Relaxed structures: Fe2Co3Ni3

In Fe2Co3Ni3, every Fe atom was replaced by Mn, Cu or Pt. Each began in the structure of Fe2Co3Ni3, and the atoms and the lattice relaxed within its symmetry.

Pt2Co3Ni3 (P4mm), held on the lattice of Fe2Co3Ni3, spin-polarized, relaxed in PBEsol (VASP):
{"group": "P4mm", "cell": {"a": 3.488, "c": 6.961}, "sites": [["Co", "1b", 0.5, 0.5, 0.0035], ["Co", "2c", 0, 0.5, 0.2491], ["Ni", "1b", 0.5, 0.5, 0.4968], ["Ni", "2c", 0, 0.5, 0.7508], ["Pt", "1a", 0, 0, 0.0005], ["Pt", "1a", 0, 0, 0.4994]]}
